Trigonal Ta2NbV2N5 from first principles

The starting structure is that of TaN (P-6m2), with 2/5 of the Ta replaced by V and 1/5 of the Ta replaced by Nb in one ordered arrangement.

The geometry is from PBEsol (VASP, 520 eV cutoff) under symmetry constraints. Values from the machine-learned potential PET-OMat-S follow a separate relaxation.

Computing times, on virtual CPUs of a shared server
Method | k-points | One run
PBEsol (VASP) | 13×13×2 | 4.5 min on 1 CPU
SCAN (VASP) | 13×13×2 | 5.8 min on 2 CPUs
PET-OMat-S | n/a | under 1 s on 1 CPU
One run is the wall time to compute the 10-atom cell from scratch, at fixed geometry with those k-points, plus any analysis of its bands, orbitals and charges, which differs between methods.

The density of states is a broadened average over interpolated bands, and can be 20% or more from the value at the Fermi level itself. The orbitals' densities at the program's own Fermi level add up to more than the PBEsol density of states. Two such values in three are over 10% too low, and some by half.

data_Ta2NbV2N5
_symmetry_space_group_name_H-M 'P3m1'
_symmetry_Int_Tables_number 156
_cell_length_a 2.86
_cell_length_b 2.86
_cell_length_c 13.852
_cell_angle_alpha 90
_cell_angle_beta 90
_cell_angle_gamma 120
loop_
_atom_site_label
_atom_site_fract_x
_atom_site_fract_y
_atom_site_fract_z
N1 0 0 0.9997
N2 0 0 0.2092
N3 0 0 0.3955
N4 0 0 0.6044
N5 0 0 0.7913
V1 0.3333 0.6667 0.3019
V2 0.3333 0.6667 0.6978
Nb1 0.3333 0.6667 0.1047
Ta1 0.3333 0.6667 0.4999
Ta2 0.3333 0.6667 0.8955

Property | PBEsol | PET-OMat-S
Formation energy (eV/atom) | −1.323 | −1.147
Volume per atom (Å³) | 9.81 | 10.10
Bulk modulus (GPa) | n/a | 320
Density of states at E_F (states/eV per atom) | 0.10 | n/a

It has no band gap in PBEsol, and the states at the Fermi level are mainly V d and Ta d.

At 0 K, PET-OMat-S finds no imaginary vibration in a supercell of 40 atoms.